Trigonal Mg3Zn4Te7 from first principles

Mg3Zn4Te7 was built from Mg3Zn4Se7 (R3m; itself made from ZnSe by substitution) by replacing Se by Te.

Structure relaxed by r2SCAN in our DFT code. Relaxed separately: the hybrid HSE06 (our DFT code).

Computing times, on virtual CPUs of a shared AMD EPYC server
Method | k-points | One run
r2SCAN (our DFT code) | 7×7×7 | 3.4 min on 2 CPUs
TASK (VASP) | 7×7×7 | not given
r2SCAN+D3(BJ) (our DFT code) | 7×7×7 | 2.1 min on 4 CPUs
HSE06 (our DFT code) | 4×4×4 | 89 s on 6 CPUs
One run is the wall time to compute the 14-atom cell from scratch, at fixed geometry with those k-points, plus any analysis of its bands, orbitals and charges, which differs between methods. Semilocal runs correct the energies, forces and stresses of HSE06 (our DFT code) for a coarse k-mesh, and a single run's time leaves them out.

Spin-orbit coupling is left out of the properties listed below, though the crystal holds Te. For the thermal conductivity, force constants were fitted to randomly displaced supercells, with k-meshes of their own, for the phonons' Boltzmann equation with three-phonon, four-phonon and isotope scattering. The crystal is perfect, ordered and at its 0 K volume, and conduction and scattering by electrons are left out. With r2SCAN or PBEsol, half of about 90 measured crystals came within a fifth and nine in ten within a factor of 2, not counting the softest and most anharmonic, for which no value is given. Where no program gave Born charges under r2SCAN, PBEsol's were used, which in eleven tests changed a value by up to 4%. A random alloy can conduct several times less than an ordered one, and tens of times less if its masses differ widely. A learned potential lacks long-range dipole forces, and is typically 10 to 25% from DFT. The HSE06 k-mesh is coarse, which can put its gap about 0.05 eV off.

The crystal is trigonal (R3m). Its primitive cell in extended XYZ format, in Å:
14
Lattice="-4.4164 0 0 2.2082 -3.8247 0 2.2082 1.2749 25.455" pbc="T T T"
Mg 0 0 0.019
Mg 0 0 21.639
Mg 0 -2.55 3.851
Zn 2.208 -1.275 17.957
Zn 0 -2.55 14.471
Zn 0 0 10.983
Zn -2.208 -1.275 7.502
Te 0 0 24.43
Te 2.208 -1.275 20.608
Te 0 -2.55 17.121
Te 0 0 13.634
Te -2.208 -1.275 10.148
Te 0 -2.55 6.651
Te 0 0 2.809

Method | Band gap (eV) | Formation energy (eV/atom) | Volume per atom (Å³) | Mean lattice thermal conductivity at 300 K (W/(m K))
r2SCAN | 1.91 | −0.762 | 30.71 | 9.4
HSE06 | 2.29 | −0.789 | 30.97 | n/a

In r2SCAN the gap is direct; the valence edge is mainly Te p; the conduction edge is mainly Zn s and Te s. PBEsol in our DFT code disagrees on the mean lattice thermal conductivity at 300 K, giving 6.6 W/(m K). Local-orbital LDA in the program CP2K disagrees on the band gap, giving 1.26 eV. The hybrid RS-DDH+SOC in our DFT code has no result, as it needs a permittivity, and no sound one was reached.

At 0 K, r2SCAN finds no imaginary vibration at the zone centre.